Relaxed structures: MoRu2Ni

A uniaxial stress strained MoRu2Ni along [100]. Positive strain is tensile. The atoms and the rest of the lattice relaxed, so that the only stress is the imposed one.

MoRu2Ni (P4/mmm), relaxed in AM05 (VASP):
{"group": "P4/mmm", "cell": {"a": 3.77, "c": 3.64}, "sites": [["Mo", "1a", 0, 0, 0], ["Ni", "1c", 0.5, 0.5, 0], ["Ru", "2e", 0, 0.5, 0.5]]}

MoRu2Ni (P4/mmm), -0.8% uniaxial strain along [100], relaxed in r2SCAN (VASP):
{"group": "Pmmm", "cell": {"a": 3.668, "b": 3.781, "c": 3.815}, "sites": [["Mo", "1a", 0, 0, 0], ["Ni", "1g", 0, 0.5, 0.5], ["Ru", "1d", 0.5, 0, 0.5], ["Ru", "1f", 0.5, 0.5, 0]]}

MoRu2Ni (P4/mmm), -0.8% uniaxial strain along [100], relaxed in PBEsol (GPAW):
{"group": "Pmmm", "cell": {"a": 3.665, "b": 3.75, "c": 3.786}, "sites": [["Mo", "1a", 0, 0, 0], ["Ni", "1g", 0, 0.5, 0.5], ["Ru", "1d", 0.5, 0, 0.5], ["Ru", "1f", 0.5, 0.5, 0]]}

MoRu2Ni (P4/mmm), -0.8% uniaxial strain along [100], relaxed in AM05 (VASP):
{"group": "Pmmm", "cell": {"a": 3.654, "b": 3.74, "c": 3.775}, "sites": [["Mo", "1a", 0, 0, 0], ["Ni", "1g", 0, 0.5, 0.5], ["Ru", "1d", 0.5, 0, 0.5], ["Ru", "1f", 0.5, 0.5, 0]]}

MoRu2Ni (P4/mmm), +0.8% uniaxial strain along [100], relaxed in r2SCAN (VASP):
{"group": "Pmmm", "cell": {"a": 3.639, "b": 3.807, "c": 3.842}, "sites": [["Mo", "1a", 0, 0, 0], ["Ni", "1g", 0, 0.5, 0.5], ["Ru", "1d", 0.5, 0, 0.5], ["Ru", "1f", 0.5, 0.5, 0]]}

MoRu2Ni (P4/mmm), +0.8% uniaxial strain along [100], relaxed in PBEsol (GPAW):
{"group": "Pmmm", "cell": {"a": 3.637, "b": 3.776, "c": 3.811}, "sites": [["Mo", "1a", 0, 0, 0], ["Ni", "1g", 0, 0.5, 0.5], ["Ru", "1d", 0.5, 0, 0.5], ["Ru", "1f", 0.5, 0.5, 0]]}

MoRu2Ni (P4/mmm), +0.8% uniaxial strain along [100], relaxed in AM05 (VASP):
{"group": "Pmmm", "cell": {"a": 3.626, "b": 3.766, "c": 3.8}, "sites": [["Mo", "1a", 0, 0, 0], ["Ni", "1g", 0, 0.5, 0.5], ["Ru", "1d", 0.5, 0, 0.5], ["Ru", "1f", 0.5, 0.5, 0]]}

MoRu2Ni (P4/mmm), +1.6% uniaxial strain along [100], relaxed in r2SCAN (VASP):
{"group": "Pmmm", "cell": {"a": 3.624, "b": 3.804, "c": 3.873}, "sites": [["Mo", "1a", 0, 0, 0], ["Ni", "1g", 0, 0.5, 0.5], ["Ru", "1d", 0.5, 0, 0.5], ["Ru", "1f", 0.5, 0.5, 0]]}

MoRu2Ni (P4/mmm), +1.6% uniaxial strain along [100], relaxed in PBEsol (GPAW):
{"group": "Pmmm", "cell": {"a": 3.624, "b": 3.772, "c": 3.841}, "sites": [["Mo", "1a", 0, 0, 0], ["Ni", "1g", 0, 0.5, 0.5], ["Ru", "1d", 0.5, 0, 0.5], ["Ru", "1f", 0.5, 0.5, 0]]}

MoRu2Ni (P4/mmm), +1.6% uniaxial strain along [100], relaxed in AM05 (VASP):
{"group": "Pmmm", "cell": {"a": 3.612, "b": 3.762, "c": 3.83}, "sites": [["Mo", "1a", 0, 0, 0], ["Ni", "1g", 0, 0.5, 0.5], ["Ru", "1d", 0.5, 0, 0.5], ["Ru", "1f", 0.5, 0.5, 0]]}

MoRu2Ni (P4/mmm), +1.6% uniaxial strain along [100], other dimensions held, relaxed in r2SCAN (VASP):
{"group": "Pmmm", "cell": {"a": 3.653, "b": 3.812, "c": 3.873}, "sites": [["Mo", "1a", 0, 0, 0], ["Ni", "1g", 0, 0.5, 0.5], ["Ru", "1d", 0.5, 0, 0.5], ["Ru", "1f", 0.5, 0.5, 0]]}

MoRu2Ni (P4/mmm), +1.6% uniaxial strain along [100], other dimensions held, relaxed in PBEsol (GPAW):
{"group": "Pmmm", "cell": {"a": 3.651, "b": 3.781, "c": 3.841}, "sites": [["Mo", "1a", 0, 0, 0], ["Ni", "1g", 0, 0.5, 0.5], ["Ru", "1d", 0.5, 0, 0.5], ["Ru", "1f", 0.5, 0.5, 0]]}

MoRu2Ni (P4/mmm), +1.6% uniaxial strain along [100], other dimensions held, relaxed in AM05 (VASP):
{"group": "Pmmm", "cell": {"a": 3.64, "b": 3.77, "c": 3.83}, "sites": [["Mo", "1a", 0, 0, 0], ["Ni", "1g", 0, 0.5, 0.5], ["Ru", "1d", 0.5, 0, 0.5], ["Ru", "1f", 0.5, 0.5, 0]]}
